Trigonal Pt4VNb3O13 from first principles

The starting structure is that of Pb4RhSb3O13 (R3m), with Rh replaced by V, Pb replaced by Pt, and Sb replaced by Nb.

VASP relaxed the atoms and the lattice in PBE+U, with PBE PAW potentials (O, V_pv, Nb_pv, Pt), a 520 eV cutoff, Gaussian smearing of 0.05 eV, U = 3.25 eV on V d and 4×4×4 k-points along the computed cell's own vectors. r2SCAN was run once at that geometry, with no U, from the same starting spins. The spins are collinear and spin–orbit coupling is left out, so no moment has an orbital part. An atom's moment is the part within a sphere round it, so the atoms' moments needn't add up to the cell's.

Computing times, on virtual CPUs of a shared server
Method | k-points | Work | Runs | Total CPU time
PBE+U (VASP) | 4×4×4 | 1 cell of 21 atoms, relaxed | 3 | 88 min
r2SCAN (VASP) | 4×4×4 | 1 cell of 21 atoms, fixed geometry | 1 | 48 min
A total includes any relaxation, mostly from another method's geometry, and further runs for band edges, spin states, other properties or references, whose cells and meshes can differ.

A machine-learned potential finds that the relaxed structure, once disturbed, distorts and gains about 45 meV per atom or more. The atoms moved far, or the cell changed much in shape, as it relaxed. So its bonds may not be those of the starting structure. In a metal, r2SCAN tends to overstate moments. The PBE+U formation energy is against the pure elements, each relaxed by the same method but with no U on V. It includes the fitted corrections of Wang et al. (2021) that the Materials Project uses: −0.687 eV for each O and −1.700 eV for each V. In a test on known compounds, such values lay typically 0.05 eV per atom from measured enthalpies, and over 0.18 in one case of ten. It doesn't show whether the crystal is stable against other compounds.

The crystal is trigonal, R3m (No. 160, hexagonal axes), with a = 7.694 Å, c = 16.738 Å. These and the sites are of the conventional cell, and the computed one has 21 atoms.

Element | Site | Position | Spin moment in PBE+U (μB) | Spin moment in r2SCAN (μB)
O | 9b | 0.2165, 0.4329, 0.2313 | 0.03 | 0.04
O | 9b | 0.4078, 0.2039, 0.0492 | 0.00 | 0.01
O | 9b | 0.1064, 0.2129, 0.4385 | 0.01 | 0.02
O | 9b | 0.2473, 0.1236, 0.2947 | 0.00 | 0.01
O | 3a | 0, 0, 0.1509 | 0.11 | 0.27
V | 3a | 0, 0, 0.5152 | −0.06 | −0.11
Nb | 9b | 0.5000, 0.0001, 0.0086 | 0.00 | −0.01
Pt | 3a | 0, 0, 0.8795 | 0.13 | 0.26
Pt | 9b | 0.3085, 0.1542, 0.1708 | 0.22 | 0.42

Property | Method and value
Net spin moment of the 21-atom cell | PBE+U gives 1.05 μB, r2SCAN gives 2.00 μB
Formation energy | PBE+U gives −1.759 eV/atom
Volume | PBE+U gives 13.62 Å³ per atom

In PBE+U the state given has parallel spins, and no gap or one of under 0.1 eV. Its spins started with sizes of 3 μB on V and 0.6 μB on Nb. The crystal was relaxed from a start with parallel spins. No other order was tried, so the true one is left open. The relaxation kept the symmetry of the atoms and their starting spins. Any distortions of under 0.02 Å were then averaged out. r2SCAN reached another spin state than PBE+U did.